Computed properties of Ca4YScTe6 (C2/m)

This crystal was built from Ca2LaSe3 (Immm) by replacing La by Sc, then replacing 50% of the Sc by Y in an ordered pattern, then replacing Se by Te.

Structure relaxed by r2SCAN in a DFT program. Relaxed separately: the hybrid HSE06, PBEsol and the machine-learned potential MACE-MPA-0.

Computing times, on virtual CPUs of a shared AMD EPYC server
Method | k-points | One run
r2SCAN | 6×5×6 | 1.7 min on 2 CPUs
PBEsol | 6×5×6 | 1.9 min on 1 CPU
r2SCAN+SOC | 6×5×6 | 3.9 min on 6 CPUs
HSE06 | 6×5×6 | 2.4 min on 12 CPUs
MACE-MPA-0 | n/a | under 1 s on 1 CPU
One run is the wall time to compute the 12-atom cell from scratch, at fixed geometry with those k-points, plus any analysis of its bands, orbitals and charges, which differs between methods.

HSE06 tends to make a metal's bands too wide and its moments too large, so a GGA is often nearer to measurement. The density of states is a broadened average over interpolated bands, and can be 20% or more from the value at the Fermi level itself.

The crystal is monoclinic (C2/m). Its primitive cell in fractional coordinates:
a, b, c = 7.629, 7.629, 7.663 Å; α, β, γ = 99.66°, 119.85°, 70.31°
Ca 0.833 0.5 0.6659
Ca 0.3293 0 0.6585
Ca 0.6707 0 0.3415
Ca 0.167 0.5 0.3341
Te 0.2557 0.2519 0
Te 0.7443 0.7481 0
Te 0.9039 0.2556 0.3198
Te 0.4159 0.7444 0.3198
Te 0.5841 0.2556 0.6802
Te 0.0961 0.7444 0.6802
Y 0 0 0
Sc 0.5 0.5 0

Property | r2SCAN | HSE06 | PBEsol | MACE-MPA-0
Formation energy (eV/atom) | −1.723 | −1.650 | −1.506 | −1.501
Volume per atom (Å³) | 30.35 | 30.10 | 29.04 | 30.49
Bulk modulus (GPa) | n/a | n/a | 49 | 40
Density of states within 0.4 eV of E_F (states/eV per atom) | 0.44 | 0.35 | 0.42 | n/a
Shear modulus (GPa) | n/a | n/a | 29 | 26
Debye temperature from elasticity (K) | n/a | n/a | 259 | 245
Highest phonon at Γ (cm⁻¹) | 200 | n/a | 203 | 182

It has no band gap in r2SCAN. It has none in HSE06 either.

At 0 K, r2SCAN finds no imaginary vibration at the zone centre.